Crystal record: Cr2Co2SiGe (P-6m2)

This crystal was modelled from MnCoGe (P63/mmc) by replacing Mn by Cr, then making a 1 + 1 superlattice of Ge and Si (0001) planes (on the ordered crystal's own axes).

Method
We optimised the atoms and lattice with plane-wave PBEsol in VASP, keeping the symmetry. We then ran LAK (VASP) on the result. For comparison we relaxed it with the machine-learned potential PET-OMat-S.

Computing times, on virtual CPUs of a shared Intel Xeon server
Method | k-points | One run
PBEsol (VASP) | 11×11×8 | 2.3 min on 2 CPUs
LAK (VASP) | 11×11×8 | 11 min on 2 CPUs
PET-OMat-S | n/a | under 1 s on 1 CPU
One run is the wall time to compute the 6-atom cell from scratch, at fixed geometry with those k-points, plus any analysis of its bands, orbitals and charges, which differs between methods.

The density of states is a broadened average over interpolated bands, and can be 20% or more from the value at the Fermi level itself. Bulk Cr2Co2SiGe (1 + 1 superlattice) was computed with parallel spins. At its relaxed geometry under PBEsol, one antiparallel start ends within 15 meV per magnetic atom, so the true order is left open. The k-mesh alone can make changes of about 3% in the density of states, so its trend here is hardly resolved. A review of the runs doubts the spin moment per atom and density of states from LDA (CP2K), as the run may have ended in a false, metastable or unconverged electronic or spin state.

Structure
The crystal is hexagonal (P-6m2). Its primitive cell in extended XYZ format, in Å:
6
Lattice="4.0021 0 0 -2.0011 3.4659 0 0 0 4.9512" pbc="T T T"
Cr 0 0 4.93
Cr 0 0 2.497
Co 0 2.311 3.713
Co 2.001 1.155 1.238
Si 2.001 1.155 3.713
Ge 0 2.311 1.238

Stability
At 0 K, PET-OMat-S finds no imaginary vibration in a supercell of 48 atoms.

Properties
Property | PBEsol | PET-OMat-S | LAK
Formation energy (eV/atom) | −0.238 | −0.217 | n/a
Spin moment per atom (μB) | 0.68 | n/a | 1.08
Volume per atom (Å³) | 11.45 | 11.82 | n/a
Bulk modulus (GPa) | n/a | 193 | n/a
Density of states within 0.4 eV of E_F (states/eV per atom) | 1.09 | n/a | 0.52

It has no band gap in PBEsol, and the states at the Fermi level are mainly Cr d and Co d. Local-orbital LDA in the program CP2K disagrees on the spin moment per atom, giving 0.00 μB.